Relaxed structures: Au7AgIn2Sn2

In Au7AgIn2Sn2, one Sn atom in 4 was replaced by Ga or Ge. All runs used one cell of 24 atoms, in which the atoms and the lattice relaxed.

Au7AgIn2Sn2 (C2/m), relaxed in PBEsol:
{"group": "C2/m", "cell": {"a": 5.553, "b": 5.553, "c": 17.233, "beta": 99.25}, "sites": [["Ag", "2a", 0, 0, 0], ["Au", "2b", 0, 0.5, 0], ["Au", "4i", 0.2022, 0.5, 0.4044], ["Au", "8j", 0.1859, 0.25, 0.8711], ["In", "4i", 0.1234, 0.5, 0.2479], ["Sn", "4i", 0.2155, 0, 0.4311]]}

Ga substituting for Sn in Au7AgIn2Sn2 (C2/m), 1 in 4, relaxed in PBEsol:
24
Lattice="0 5.5201 0 -5.5156 0 0.2198 0.6817 -2.76 17.0154" pbc="T T T"
Ag -0.003 0 0.003
Au -0.003 2.76 0.008
Au -2.76 0 0.121
Ag -2.761 2.76 0.113
Au -1.293 1.38 2.273
Au -1.293 4.14 2.273
Au -4.052 1.38 2.383
Au -4.052 4.14 2.383
In 0.167 2.76 4.255
In -2.592 0 4.365
Au -2.476 0 7.014
Au -5.233 2.76 7.128
Sn -2.46 2.76 7.408
Ga -5.217 0 7.541
Sn -2.365 0 9.77
Sn -5.123 2.76 9.887
Au -2.346 2.76 10.249
Au -5.107 0 10.286
In 0.51 0 12.754
In -2.247 2.76 12.897
Au -0.786 -1.378 14.865
Au -0.786 1.378 14.865
Au -3.547 -1.379 14.975
Au -3.547 1.379 14.975

Ge substituting for Sn in Au7AgIn2Sn2 (C2/m), 1 in 4, relaxed in PBEsol:
24
Lattice="0 5.5272 0 -5.5234 0 0.2201 0.68 -2.7636 16.97" pbc="T T T"
Ag -0.004 0 0.002
Au -0.004 2.764 -0.001
Ag -2.765 2.764 0.109
Au -1.297 1.382 2.259
Au -1.297 4.145 2.259
Au -4.058 1.382 2.369
Au -4.058 4.145 2.369
In 0.166 2.764 4.241
In -2.596 0 4.35
Au -2.477 0 7.004
Au -5.24 2.764 7.117
Sn -2.464 2.764 7.392
Ge -5.221 0 7.613
Sn -2.369 0 9.752
Sn -5.131 2.764 9.866
Au -2.351 2.764 10.202
Au -5.114 0 10.265
In 0.508 0 12.715
In -2.253 2.764 12.856
Au -0.79 -1.38 14.819
Au -0.79 1.38 14.819
Au -3.556 -1.38 14.929
Au -3.556 1.38 14.929
Au -2.085 2.764 17.077
